NiCoPd3Al (P-6m2)

NiCoPd3Al was modelled from NiAuCu3In (P-6m2; itself made from Cu2In by substitution) by replacing Cu by Pd, then replacing In by Al, then replacing Au by Co.

Method
VASP relaxed the cell in PBEsol, with PBE PAW potentials (Al, Co, Ni, Pd), a 450 eV cutoff, Gaussian smearing of 0.1 eV. A copy was also relaxed with the machine-learned potential PET-OMat-S and r2SCAN (GPAW).

Computing times, on virtual CPUs of a shared Intel Xeon server
Method | k-points | One run
PBEsol (VASP) | 9×9×7 | not given
r2SCAN (GPAW) | 9×9×7 | 5 min on 8 CPUs
TASK (VASP) | 9×9×7 | not given
PET-OMat-S | n/a | under 1 s on 1 CPU
One run is the wall time to compute the 6-atom cell from scratch, at fixed geometry with those k-points, plus any analysis of its bands, orbitals and charges, which differs between methods.

A machine-learned potential finds that this structure, once disturbed, distorts and gains at least 52 meV per atom. The density of states is a broadened average over interpolated bands, and can be 20% or more from the value at the Fermi level itself. Bulk NiCoPd3Al was computed with parallel spins. At its relaxed geometry under PBEsol, the lower of two antiparallel starts ends about 50 meV per magnetic atom higher, and no other order was tried.

Structure
Hexagonal, P-6m2 (No. 187), with a = 4.189 Å, c = 5.218 Å
Ni 1e (2/3, 1/3, 0)
Pd 2g (0, 0, 0.248), 1d (1/3, 2/3, 1/2)
Al 1c (1/3, 2/3, 0)
Co 1f (2/3, 1/3, 1/2)

Properties
Property | PBEsol | PET-OMat-S | r2SCAN
Formation energy (eV/atom) | −0.226 | −0.235 | −0.247
Spin moment per atom (μB) | 0.41 | n/a | 0.47
Volume per atom (Å³) | 13.22 | 13.77 | 13.64
Bulk modulus (GPa) | n/a | 158 | n/a
Density of states at E_F (states/eV per atom) | 1.10 | n/a | 0.60

It has no band gap in PBEsol, and the states at the Fermi level are mainly Co d and Pd d. The hybrid HSE06 in the program VASP has no result, as it failed a test of convergence.

Stability
At 0 K, PET-OMat-S finds it unstable, with imaginary vibration at the zone centre (down to 73i cm⁻¹).